Relaxed structures: GeSi6C7

Biaxial strain was applied to GeSi6C7 in the (100) plane. Positive strain is tensile. Indices refer to the conventional cell of the ordered crystal (I-4m2). On the cubic axes of the simpler crystal in which Si and Ge aren't told apart, (100) is of the type {110}. The atoms and the rest of the lattice relaxed, so that the only stress is the imposed one.

GeSi6C7 (I-4m2), -1% biaxial strain in the (100) plane, relaxed in PBE (Quantum ESPRESSO):
{"group": "Imm2", "cell": {"a": 3.088, "b": 3.129, "c": 30.548}, "sites": [["C", "2a", 0, 0, 0.0707], ["C", "2a", 0, 0, 0.2113], ["C", "2a", 0, 0, 0.3589], ["C", "2a", 0, 0, 0.5001], ["C", "2a", 0, 0, 0.6412], ["C", "2a", 0, 0, 0.7889], ["C", "2a", 0, 0, 0.9295], ["Ge", "2b", 0, 0.5, 0.2499], ["Si", "2b", 0, 0.5, 0.1058], ["Si", "2b", 0, 0.5, 0.3941], ["Si", "2b", 0, 0.5, 0.5352], ["Si", "2b", 0, 0.5, 0.6763], ["Si", "2b", 0, 0.5, 0.8235], ["Si", "2b", 0, 0.5, 0.9646]]}

GeSi6C7 (I-4m2), -2% biaxial strain in the (100) plane, relaxed in PBE (Quantum ESPRESSO):
{"group": "Imm2", "cell": {"a": 3.057, "b": 3.14, "c": 30.24}, "sites": [["C", "2b", 0, 0.5, 0.0708], ["C", "2b", 0, 0.5, 0.2114], ["C", "2b", 0, 0.5, 0.3591], ["C", "2b", 0, 0.5, 0.5002], ["C", "2b", 0, 0.5, 0.6413], ["C", "2b", 0, 0.5, 0.7891], ["C", "2b", 0, 0.5, 0.9297], ["Ge", "2a", 0, 0, 0.2497], ["Si", "2a", 0, 0, 0.1056], ["Si", "2a", 0, 0, 0.394], ["Si", "2a", 0, 0, 0.5351], ["Si", "2a", 0, 0, 0.6762], ["Si", "2a", 0, 0, 0.8234], ["Si", "2a", 0, 0, 0.9645]]}

GeSi6C7 (I-4m2), -3% biaxial strain in the (100) plane, relaxed in PBE (Quantum ESPRESSO):
{"group": "Imm2", "cell": {"a": 3.025, "b": 3.152, "c": 29.931}, "sites": [["C", "2b", 0, 0.5, 0.0709], ["C", "2b", 0, 0.5, 0.2115], ["C", "2b", 0, 0.5, 0.3593], ["C", "2b", 0, 0.5, 0.5003], ["C", "2b", 0, 0.5, 0.6415], ["C", "2b", 0, 0.5, 0.7893], ["C", "2b", 0, 0.5, 0.9298], ["Ge", "2a", 0, 0, 0.2496], ["Si", "2a", 0, 0, 0.1055], ["Si", "2a", 0, 0, 0.3938], ["Si", "2a", 0, 0, 0.5349], ["Si", "2a", 0, 0, 0.676], ["Si", "2a", 0, 0, 0.8233], ["Si", "2a", 0, 0, 0.9644]]}

GeSi6C7 (I-4m2), -3% biaxial strain in the (100) plane, other dimensions held, relaxed in PBE (Quantum ESPRESSO):
{"group": "Imm2", "cell": {"a": 3.025, "b": 3.119, "c": 29.931}, "sites": [["C", "2a", 0, 0, 0.0708], ["C", "2a", 0, 0, 0.2114], ["C", "2a", 0, 0, 0.3592], ["C", "2a", 0, 0, 0.5003], ["C", "2a", 0, 0, 0.6414], ["C", "2a", 0, 0, 0.7892], ["C", "2a", 0, 0, 0.9297], ["Ge", "2b", 0, 0.5, 0.2497], ["Si", "2b", 0, 0.5, 0.1056], ["Si", "2b", 0, 0.5, 0.3939], ["Si", "2b", 0, 0.5, 0.535], ["Si", "2b", 0, 0.5, 0.6761], ["Si", "2b", 0, 0.5, 0.8234], ["Si", "2b", 0, 0.5, 0.9645]]}
